Relaxed structures: MnTe

In MnTe, every Mn atom was replaced by Zn, Cd or Pt. Each began in the structure of MnTe, and the atoms and the lattice relaxed within its symmetry.

ZnTe (P63/mmc), held on the lattice of MnTe, relaxed in PBEsol:
{"group": "P6_3/mmc", "cell": {"a": 3.987, "c": 6.243}, "sites": [["Te", "2c", "1/3", "2/3", 0.25], ["Zn", "2a", 0, 0, 0]]}
